Relaxed structures: GaBP2

A uniaxial stress strained GaBP2 along [11-20]. Positive strain is tensile. Indices refer to the conventional cell of the ordered crystal (R3m). On the cubic axes of the simpler crystal in which B and Ga aren't told apart, [11-20] is of the type <110>. The atoms and the rest of the lattice relaxed, so that the only stress is the imposed one.

GaBP2 (R3m), relaxed in PBE (CP2K):
{"group": "R3m", "cell": {"a": 3.552, "c": 17.766}, "sites": [["B", "3a", 0, 0, 0.998], ["Ga", "3a", 0, 0, 0.4988], ["P", "3a", 0, 0, 0.3658], ["P", "3a", 0, 0, 0.8874]]}

GaBP2 (R3m), +1.5% uniaxial strain along [11-20], relaxed in PBEsol (Quantum ESPRESSO):
{"group": "Cm", "cell": {"a": 6.055, "b": 3.56, "c": 6.181, "beta": 108.87}, "sites": [["B", "2a", 0.0013, 0, 0.0047], ["Ga", "2a", 0.0023, 0.5, 0.5036], ["P", "2a", 0.112, 0, 0.3391], ["P", "2a", 0.1343, 0.5, 0.9026]]}

GaBP2 (R3m), +1.5% uniaxial strain along [11-20], relaxed in PBE (CP2K):
{"group": "Cm", "cell": {"a": 6.131, "b": 3.605, "c": 6.249, "beta": 108.94}, "sites": [["B", "2a", 0.0014, 0, 0.0062], ["Ga", "2a", 0.0023, 0.5, 0.5026], ["P", "2a", 0.1121, 0, 0.3385], ["P", "2a", 0.1343, 0.5, 0.9027]]}

GaBP2 (R3m), +3% uniaxial strain along [11-20], relaxed in PBEsol (Quantum ESPRESSO):
{"group": "Cm", "cell": {"a": 6.034, "b": 3.613, "c": 6.161, "beta": 108.67}, "sites": [["B", "2a", 0.0011, 0, 0.0049], ["Ga", "2a", 0.0032, 0.5, 0.5027], ["P", "2a", 0.1113, 0, 0.3398], ["P", "2a", 0.1344, 0.5, 0.9027]]}

GaBP2 (R3m), +3% uniaxial strain along [11-20], relaxed in PBE (CP2K):
{"group": "Cm", "cell": {"a": 6.113, "b": 3.658, "c": 6.228, "beta": 108.72}, "sites": [["B", "2a", 0.002, 0, 0.0062], ["Ga", "2a", 0.0018, 0.5, 0.5018], ["P", "2a", 0.1106, 0, 0.3393], ["P", "2a", 0.1357, 0.5, 0.9027]]}

GaBP2 (R3m), +4.5% uniaxial strain along [11-20], relaxed in PBEsol (Quantum ESPRESSO):
{"group": "Cm", "cell": {"a": 6.014, "b": 3.666, "c": 6.141, "beta": 108.45}, "sites": [["B", "2a", 0.0007, 0, 0.005], ["Ga", "2a", 0.0041, 0.5, 0.5017], ["P", "2a", 0.1106, 0, 0.3405], ["P", "2a", 0.1346, 0.5, 0.9028]]}

GaBP2 (R3m), +4.5% uniaxial strain along [11-20], relaxed in PBE (CP2K):
{"group": "Cm", "cell": {"a": 6.095, "b": 3.711, "c": 6.209, "beta": 108.55}, "sites": [["B", "2a", 0.0017, 0, 0.0066], ["Ga", "2a", 0.0023, 0.5, 0.5007], ["P", "2a", 0.1098, 0, 0.3399], ["P", "2a", 0.1363, 0.5, 0.9027]]}

GaBP2 (R3m), +4.5% uniaxial strain along [11-20], other dimensions held, relaxed in PBEsol (Quantum ESPRESSO):
{"group": "Cm", "cell": {"a": 6.076, "b": 3.666, "c": 6.201, "beta": 109.06}, "sites": [["B", "2a", 0.0005, 0, 0.0057], ["Ga", "2a", 0.004, 0.5, 0.5012], ["P", "2a", 0.1114, 0, 0.3406], ["P", "2a", 0.1341, 0.5, 0.9025]]}

GaBP2 (R3m), +4.5% uniaxial strain along [11-20], other dimensions held, relaxed in PBE (CP2K):
{"group": "Cm", "cell": {"a": 6.152, "b": 3.711, "c": 6.267, "beta": 109.1}, "sites": [["B", "2a", 0.0016, 0, 0.0073], ["Ga", "2a", 0.0021, 0.5, 0.5002], ["P", "2a", 0.1104, 0, 0.34], ["P", "2a", 0.1359, 0.5, 0.9025]]}
